Relaxed structures: NiPd3Au3Al

The Pd and Ni atoms of NiPd3Au3Al were arranged in different patterns on the sites that they share. All patterns used one cell of 16 atoms with 8 of these sites, and the atoms and the lattice relaxed.

NiPd3Au3Al (C222), relaxed in PBEsol (VASP):
{"group": "C222", "cell": {"a": 5.692, "b": 14.653, "c": 5.681}, "sites": [["Al", "4k", 0.25, 0.25, 0.2456], ["Au", "4k", 0.25, 0.25, 0.7777], ["Au", "8l", 0.2428, 0.0006, 0.7494], ["Ni", "4g", 0, 0.1266, 0], ["Pd", "4g", 0, 0.3752, 0], ["Pd", "4h", 0, 0.136, 0.5], ["Pd", "4h", 0, 0.3653, 0.5]]}

NiPd3Au3Al (C2), relaxed in r2SCAN (VASP):
{"group": "C2", "cell": {"a": 5.718, "b": 14.836, "c": 3.978, "beta": 134.01}, "sites": [["Al", "2b", 0, 0.499, 0.5], ["Au", "2b", 0, 0.2527, 0.5], ["Au", "2b", 0, 0.7553, 0.5], ["Au", "2b", 0, 0.995, 0.5], ["Ni", "2a", 0, 0.8796, 0], ["Pd", "2a", 0, 0.1196, 0], ["Pd", "2a", 0, 0.3821, 0], ["Pd", "2a", 0, 0.6167, 0]]}

NiPd3Au3Al (C2), relaxed in PBEsol (VASP):
{"group": "C2", "cell": {"a": 5.661, "b": 14.777, "c": 3.945, "beta": 134.15}, "sites": [["Al", "2a", 0, 0.499, 0], ["Au", "2a", 0, 0.2526, 0], ["Au", "2a", 0, 0.7548, 0], ["Au", "2a", 0, 0.9954, 0], ["Ni", "2b", 0, 0.8787, 0.5], ["Pd", "2b", 0, 0.1203, 0.5], ["Pd", "2b", 0, 0.3812, 0.5], ["Pd", "2b", 0, 0.618, 0.5]]}

NiPd3Au3Al (Ama2), relaxed in PBEsol (VASP):
{"group": "Ama2", "cell": {"a": 5.702, "b": 5.715, "c": 14.526}, "sites": [["Al", "4b", 0.25, 0.2457, 0.2486], ["Au", "4b", 0.25, 0.2421, 0.0038], ["Au", "4b", 0.25, 0.2564, 0.5049], ["Au", "4b", 0.25, 0.2814, 0.7445], ["Ni", "4a", 0, 0, 0.1255], ["Pd", "4a", 0, 0, 0.375], ["Pd", "4a", 0, 0, 0.6349], ["Pd", "4a", 0, 0, 0.8628]]}
